Relaxed structures: YPdAs

Films of YPdAs with (100) faces were cut to different thicknesses. Each has the bulk's composition, and bare surfaces. Indices refer to the conventional cell of the ordered crystal (Pnma). The in-plane lattice was held at the bulk's, and all atoms relaxed.

YPdAs (Pnma), relaxed in r2SCAN+D3(BJ)-ATM:
{"group": "Pnma", "cell": {"a": 7.032, "b": 4.111, "c": 7.893}, "sites": [["As", "4c", 0.2493, 0.25, 0.12], ["Pd", "4c", 0.1444, 0.25, 0.4372], ["Y", "4c", 0.0304, 0.25, 0.8082]]}

The (100) surface of YPdAs (Pnma), 3.5 Å film, relaxed in r2SCAN:
6
Lattice="4.1239 0 0 0 7.9181 0 0 0 16.0828" pbc="T T F"
Y 1.031 5.359 6.825
As 3.093 7.02 7.468
Pd 1.031 0.534 7.655
Pd 3.093 4.493 8.428
As 1.031 3.061 8.615
Y 3.093 1.4 9.258

The (100) surface of YPdAs (Pnma), 3.5 Å film, relaxed in PBEsol:
6
Lattice="4.0966 0 0 0 7.8401 0 0 0 16.0828" pbc="T T F"
Y 1.024 5.346 6.779
As 3.072 6.936 7.602
Pd 1.024 0.503 7.702
Pd 3.072 4.423 8.381
As 1.024 3.016 8.48
Y 3.072 1.426 9.304

The (100) surface of YPdAs (Pnma), 3.5 Å film, relaxed in r2SCAN+D3(BJ)-ATM:
6
Lattice="4.1102 0 0 0 7.8929 0 0 0 16.0828" pbc="T T F"
Y 1.028 5.333 6.815
As 3.083 7 7.458
Pd 1.028 0.539 7.648
Pd 3.083 4.485 8.435
As 1.028 3.054 8.625
Y 3.083 1.386 9.268

The (100) surface of YPdAs (Pnma), 6.9 Å film, relaxed in r2SCAN:
12
Lattice="4.1239 0 0 0 7.9181 0 0 0 19.5541" pbc="T T F"
Y 1.031 5.305 6.688
As 3.093 6.892 7.716
Pd 1.031 0.403 7.77
As 1.031 2.928 7.947
Pd 3.093 4.451 8.719
Y 3.093 1.587 9.514
Y 1.031 6.331 10.04
Pd 1.031 3.467 10.836
As 3.093 4.99 11.607
As 1.031 1.026 11.838
Pd 3.093 7.515 11.784
Y 3.093 2.613 12.866

The (100) surface of YPdAs (Pnma), 6.9 Å film, relaxed in PBEsol:
12
Lattice="4.0966 0 0 0 7.8401 0 0 0 19.5541" pbc="T T F"
Y 1.024 5.267 6.703
As 3.072 6.829 7.742
Pd 1.024 0.412 7.787
As 1.024 2.92 7.987
Pd 3.072 4.4 8.766
Y 3.072 1.551 9.542
Y 1.024 6.289 10.012
Pd 1.024 3.44 10.788
As 3.072 4.92 11.567
As 1.024 1.011 11.812
Pd 3.072 7.428 11.767
Y 3.072 2.573 12.851

The (100) surface of YPdAs (Pnma), 6.9 Å film, relaxed in r2SCAN+D3(BJ)-ATM:
12
Lattice="4.1102 0 0 0 7.8929 0 0 0 19.5541" pbc="T T F"
Y 1.028 5.291 6.683
As 3.083 6.868 7.727
Pd 1.028 0.408 7.775
As 1.028 2.925 7.951
Pd 3.083 4.433 8.739
Y 3.083 1.576 9.52
Y 1.028 6.316 10.034
Pd 1.028 3.46 10.816
As 3.083 4.968 11.603
As 1.028 1.025 11.827
Pd 3.083 7.485 11.779
Y 3.083 2.602 12.871

The (100) surface of YPdAs (Pnma), 10.4 Å film, relaxed in r2SCAN:
18
Lattice="4.1239 0 0 0 7.9181 0 0 0 23.0255" pbc="T T F"
Y 1.031 5.36 6.654
Pd 1.031 0.445 7.695
As 3.093 6.936 7.715
As 1.031 2.988 7.932
Pd 3.093 4.501 8.713
Y 3.093 1.608 9.471
Y 1.031 6.414 9.975
Pd 1.031 3.482 10.878
As 1.031 0.973 11.511
As 3.093 4.932 11.514
Pd 3.093 7.441 12.148
Y 3.093 2.455 13.05
Y 1.031 5.567 13.554
Pd 1.031 0.542 14.312
As 3.093 6.947 15.094
As 1.031 2.977 15.31
Pd 3.093 4.404 15.331
Y 3.093 1.401 16.371

The (100) surface of YPdAs (Pnma), 10.4 Å film, relaxed in PBEsol:
18
Lattice="4.0966 0 0 0 7.8401 0 0 0 23.0255" pbc="T T F"
Y 1.024 5.312 6.713
Pd 1.024 0.445 7.746
As 3.072 6.869 7.769
As 1.024 2.963 8.015
Pd 3.072 4.446 8.768
Y 3.072 1.567 9.53
Y 1.024 6.367 9.988
Pd 1.024 3.453 10.85
As 1.024 0.964 11.533
As 3.072 4.884 11.493
Pd 3.072 7.373 12.175
Y 3.072 2.447 13.037
Y 1.024 5.487 13.495
Pd 1.024 0.526 14.258
As 3.072 6.883 15.01
As 1.024 2.949 15.256
Pd 3.072 4.365 15.28
Y 3.072 1.392 16.312

The (100) surface of YPdAs (Pnma), 10.4 Å film, relaxed in r2SCAN+D3(BJ)-ATM:
18
Lattice="4.1102 0 0 0 7.8929 0 0 0 23.0255" pbc="T T F"
Y 1.028 5.343 6.661
Pd 1.028 0.447 7.704
As 3.083 6.911 7.733
As 1.028 2.981 7.945
Pd 3.083 4.485 8.736
Y 3.083 1.599 9.483
Y 1.028 6.397 9.98
Pd 1.028 3.471 10.879
As 1.028 0.97 11.512
As 3.083 4.917 11.513
Pd 3.083 7.418 12.147
Y 3.083 2.45 13.045
Y 1.028 5.545 13.543
Pd 1.028 0.538 14.289
As 3.083 6.927 15.08
As 1.028 2.965 15.293
Pd 3.083 4.394 15.321
Y 3.083 1.396 16.364

The (100) surface of YPdAs (Pnma), 13.9 Å film, relaxed in r2SCAN:
24
Lattice="4.1239 0 0 0 7.9181 0 0 0 26.4968" pbc="T T F"
Y 1.031 5.318 6.625
Pd 1.031 0.401 7.668
As 3.093 6.896 7.693
As 1.031 2.938 7.894
Pd 3.093 4.462 8.658
Y 3.093 1.566 9.449
Y 1.031 6.38 9.946
Pd 1.031 3.463 10.736
As 1.031 0.946 11.486
As 3.093 4.891 11.494
Pd 3.093 7.401 12.145
Y 3.093 2.433 13.025
Y 1.031 5.485 13.472
Pd 1.031 0.517 14.352
As 1.031 3.027 15.002
As 3.093 6.973 15.011
Pd 3.093 4.455 15.761
Y 3.093 1.538 16.551
Y 1.031 6.352 17.048
Pd 1.031 3.456 17.839
As 3.093 4.98 18.603
As 1.031 1.023 18.804
Pd 3.093 7.517 18.829
Y 3.093 2.6 19.872

The (100) surface of YPdAs (Pnma), 13.9 Å film, relaxed in PBEsol:
24
Lattice="4.0966 0 0 0 7.8401 0 0 0 26.4968" pbc="T T F"
Y 1.024 5.284 6.713
Pd 1.024 0.415 7.752
As 3.072 6.841 7.785
As 1.024 2.924 7.998
Pd 3.072 4.412 8.741
Y 3.072 1.538 9.545
Y 1.024 6.347 9.99
Pd 1.024 3.447 10.765
As 1.024 0.947 11.542
As 3.072 4.853 11.494
Pd 3.072 7.341 12.202
Y 3.072 2.433 13.048
Y 1.024 5.407 13.449
Pd 1.024 0.499 14.295
As 1.024 2.987 15.003
As 3.072 6.893 14.955
Pd 3.072 4.393 15.732
Y 3.072 1.493 16.507
Y 1.024 6.302 16.952
Pd 1.024 3.428 17.756
As 3.072 4.917 18.498
As 1.024 0.999 18.712
Pd 3.072 7.425 18.745
Y 3.072 2.556 19.784

The (100) surface of YPdAs (Pnma), 13.9 Å film, relaxed in r2SCAN+D3(BJ)-ATM:
24
Lattice="4.1102 0 0 0 7.8929 0 0 0 26.4968" pbc="T T F"
Y 1.028 5.302 6.64
Pd 1.028 0.404 7.685
As 3.083 6.871 7.722
As 1.028 2.931 7.916
Pd 3.083 4.444 8.689
Y 3.083 1.557 9.47
Y 1.028 6.363 9.96
Pd 1.028 3.452 10.752
As 1.028 0.942 11.496
As 3.083 4.877 11.5
Pd 3.083 7.379 12.155
Y 3.083 2.429 13.028
Y 1.028 5.464 13.469
Pd 1.028 0.514 14.342
As 1.028 3.016 14.997
As 3.083 6.95 15
Pd 3.083 4.441 15.745
Y 3.083 1.53 16.537
Y 1.028 6.336 17.027
Pd 1.028 3.449 17.808
As 3.083 4.962 18.581
As 1.028 1.022 18.775
Pd 3.083 7.489 18.812
Y 3.083 2.591 19.857
